Relaxed structures: TiMoCo6

Biaxial strain was applied to TiMoCo6 in the (0001) plane. Positive strain is tensile. The atoms and the rest of the lattice relaxed, so that the only stress is the imposed one.

TiMoCo6 (P-6m2), -2.4% biaxial strain in the (0001) plane, relaxed in r2SCAN:
{"group": "P-6m2", "cell": {"a": 4.914, "c": 4.111}, "sites": [["Co", "3j", 0.3469, 0.1734, 0], ["Co", "3k", 0.5053, 0.0107, 0.5], ["Mo", "1c", "1/3", "2/3", 0], ["Ti", "1b", 0, 0, 0.5]]}

TiMoCo6 (P-6m2), -2.4% biaxial strain in the (0001) plane, relaxed in PBEsol:
{"group": "P-6m2", "cell": {"a": 4.9, "c": 4.095}, "sites": [["Co", "3j", 0.346, 0.173, 0], ["Co", "3k", 0.5052, 0.0104, 0.5], ["Mo", "1c", "1/3", "2/3", 0], ["Ti", "1b", 0, 0, 0.5]]}

TiMoCo6 (P-6m2), -1.2% biaxial strain in the (0001) plane, relaxed in r2SCAN:
{"group": "P-6m2", "cell": {"a": 4.975, "c": 4.084}, "sites": [["Co", "3j", 0.3478, 0.1739, 0], ["Co", "3k", 0.5055, 0.0109, 0.5], ["Mo", "1c", "1/3", "2/3", 0], ["Ti", "1b", 0, 0, 0.5]]}

TiMoCo6 (P-6m2), -1.2% biaxial strain in the (0001) plane, relaxed in PBEsol:
{"group": "P-6m2", "cell": {"a": 4.96, "c": 4.067}, "sites": [["Co", "3j", 0.3469, 0.1734, 0], ["Co", "3k", 0.5054, 0.0108, 0.5], ["Mo", "1c", "1/3", "2/3", 0], ["Ti", "1b", 0, 0, 0.5]]}

TiMoCo6 (P-6m2), +1.2% biaxial strain in the (0001) plane, relaxed in r2SCAN:
{"group": "P-6m2", "cell": {"a": 5.096, "c": 4.028}, "sites": [["Co", "3j", 0.35, 0.175, 0], ["Co", "3k", 0.5057, 0.0114, 0.5], ["Mo", "1c", "1/3", "2/3", 0], ["Ti", "1b", 0, 0, 0.5]]}

TiMoCo6 (P-6m2), +1.2% biaxial strain in the (0001) plane, relaxed in PBEsol:
{"group": "P-6m2", "cell": {"a": 5.08, "c": 4.012}, "sites": [["Co", "3j", 0.3489, 0.1745, 0], ["Co", "3k", 0.5057, 0.0114, 0.5], ["Mo", "1c", "1/3", "2/3", 0], ["Ti", "1b", 0, 0, 0.5]]}

TiMoCo6 (P-6m2), +2.4% biaxial strain in the (0001) plane, relaxed in r2SCAN:
{"group": "P-6m2", "cell": {"a": 5.156, "c": 4.001}, "sites": [["Co", "3j", 0.3513, 0.1756, 0], ["Co", "3k", 0.5058, 0.0115, 0.5], ["Mo", "1c", "1/3", "2/3", 0], ["Ti", "1b", 0, 0, 0.5]]}

TiMoCo6 (P-6m2), +2.4% biaxial strain in the (0001) plane, relaxed in PBEsol:
{"group": "P-6m2", "cell": {"a": 5.141, "c": 3.985}, "sites": [["Co", "3j", 0.3501, 0.175, 0], ["Co", "3k", 0.5058, 0.0116, 0.5], ["Mo", "1c", "1/3", "2/3", 0], ["Ti", "1b", 0, 0, 0.5]]}

TiMoCo6 (P-6m2), +2.4% biaxial strain in the (0001) plane, other dimensions held, relaxed in r2SCAN:
{"group": "P-6m2", "cell": {"a": 5.156, "c": 4.056}, "sites": [["Co", "3j", 0.3514, 0.1757, 0], ["Co", "3k", 0.5057, 0.0114, 0.5], ["Mo", "1c", "1/3", "2/3", 0], ["Ti", "1b", 0, 0, 0.5]]}

TiMoCo6 (P-6m2), +2.4% biaxial strain in the (0001) plane, other dimensions held, relaxed in PBEsol:
{"group": "P-6m2", "cell": {"a": 5.141, "c": 4.039}, "sites": [["Co", "3j", 0.3502, 0.1751, 0], ["Co", "3k", 0.5057, 0.0114, 0.5], ["Mo", "1c", "1/3", "2/3", 0], ["Ti", "1b", 0, 0, 0.5]]}
